Relaxed structures: Mg2SiO4

In Mg2SiO4, one Si atom in 10 was replaced by Co, Te or Au. All runs used one cell of 70 atoms, in which the atoms and the lattice relaxed.

Te substituting for Si in Mg2SiO4 (Cmc21), 1 in 10, relaxed in r2SCAN (second run):
70
Lattice="7.0688 -4.7455 -0.0352 7.0688 4.7455 0.0352 0 0.0702 9.3971" pbc="T T T"
Mg 7.002 -3.604 0.015
O 1.414 -0.138 0.006
Mg 2.894 1.142 0.05
Mg 5.699 0.969 0.105
Mg 11.266 0.969 0.105
Mg 8.483 0.888 0.282
O 5.641 -2.757 1.31
O 4.256 1.988 1.346
O 7.091 1.999 1.346
O 9.874 1.999 1.346
O 8.483 -2.702 1.363
Mg 4.23 -1.295 1.549
Mg 7.054 -1.297 1.622
Mg 9.911 -1.297 1.622
Mg 5.666 3.45 1.584
Mg 8.483 3.499 1.707
O 7.036 -4.641 2.34
O 5.655 0.102 2.323
O 8.483 0.101 2.323
O 11.31 0.102 2.323
O 2.86 0.105 2.376
Si 5.652 -3.512 2.919
Si 8.483 -3.469 2.93
Si 4.244 1.233 2.954
Si 7.065 1.267 2.96
Si 9.9 1.267 2.96
O 4.222 -2.388 3.341
O 7.045 -2.383 3.371
O 9.92 -2.383 3.371
O 5.675 2.357 3.377
O 8.483 2.354 3.377
O 1.414 0.454 4.459
O 4.264 0.46 4.478
O 7.065 0.46 4.455
O 9.9 0.46 4.455
O 12.701 0.46 4.478
Mg 2.852 -0.961 4.718
Mg 5.68 -0.974 4.728
Mg 11.285 -0.974 4.728
Mg 8.483 -0.933 4.73
Mg 7.044 3.784 4.754
O 8.483 2.702 5.904
O 4.326 -1.91 5.976
O 7.115 -1.891 5.976
O 9.85 -1.891 5.976
O 5.571 2.835 6.011
Mg 8.483 -3.348 6.211
Mg 5.697 -3.399 6.254
Mg 4.199 1.347 6.289
Mg 6.994 1.355 6.281
Mg 9.972 1.355 6.281
O 5.681 -0.083 7.001
O 11.284 -0.083 7.001
O 2.794 -0.002 6.986
O 8.483 0.006 7.037
O 7.102 4.743 7.021
Si 7.148 -1.144 7.618
Si 9.817 -1.144 7.618
Si 4.483 -1.271 7.661
Si 5.413 3.474 7.697
Te 8.483 3.523 7.833
O 8.483 -2.25 8.047
O 5.876 -2.286 8.055
O 6.521 2.266 8.125
O 10.444 2.266 8.125
O 4.02 2.46 8.09
O 4.281 -0.344 9.116
O 12.684 -0.344 9.116
O 7.096 -0.372 9.176
O 9.869 -0.372 9.176

Au substituting for Si in Mg2SiO4 (Cmc21), 1 in 10, spin-polarized, relaxed in r2SCAN (second run):
70
Lattice="7.0044 -4.7217 -0.0144 7.0044 4.7217 0.0144 0 0.0285 9.4076" pbc="T T T"
Mg 5.633 1.008 0.034
Mg 11.178 1.008 0.034
Mg 8.405 0.902 0.226
O 5.598 -2.775 1.328
O 4.208 1.946 1.343
O 7.014 1.957 1.346
O 9.797 1.957 1.346
O 8.405 -2.763 1.357
Mg 4.198 -1.299 1.563
Mg 6.996 -1.322 1.609
Mg 9.814 -1.322 1.609
Mg 5.608 3.423 1.578
Mg 8.405 3.421 1.685
O 8.405 0.071 2.329
O 6.991 -4.658 2.403
O 2.815 0.064 2.417
O 5.611 0.07 2.36
O 11.2 0.07 2.36
Si 5.599 -3.511 2.942
Si 8.405 -3.503 2.96
Si 4.208 1.21 2.956
Si 6.995 1.214 2.957
Si 9.815 1.214 2.957
O 4.189 -2.382 3.364
O 6.996 -2.384 3.389
O 9.815 -2.384 3.389
O 5.617 2.34 3.379
O 8.405 2.322 3.393
O 1.401 0.432 4.509
O 7.011 0.427 4.468
O 9.8 0.427 4.468
O 4.232 0.451 4.482
O 12.578 0.451 4.482
Mg 2.84 -0.987 4.68
Mg 5.621 -0.999 4.702
Mg 8.405 -1.001 4.738
Mg 11.19 -0.999 4.702
Mg 6.966 3.735 4.694
O 8.405 2.673 5.902
O 4.241 -1.912 5.987
O 7.031 -1.916 6.016
O 9.779 -1.916 6.016
O 5.565 2.81 6.002
Mg 8.405 -3.396 6.29
Mg 5.594 -3.349 6.25
Mg 6.964 1.313 6.28
Mg 9.847 1.313 6.28
Mg 4.212 1.373 6.265
O 2.984 0.013 7.038
O 13.827 0.013 7.038
O 5.644 -0.055 7.051
O 11.167 -0.055 7.051
O 8.405 -0.04 7.072
Si 4.305 -1.162 7.637
Si 7.035 -1.174 7.645
Si 9.775 -1.174 7.645
Au 8.405 3.491 7.719
Si 5.501 3.56 7.651
O 5.685 -2.283 8.07
O 8.405 -2.316 8.081
O 6.691 2.302 8.115
O 10.12 2.302 8.115
O 4.121 2.439 8.085
O 4.238 -0.377 9.182
O 7.018 -0.42 9.2
O 9.792 -0.42 9.2
O 12.573 -0.377 9.182
Mg 6.959 -3.614 9.391
O 1.401 -0.265 9.403
Mg 2.848 1.107 9.405
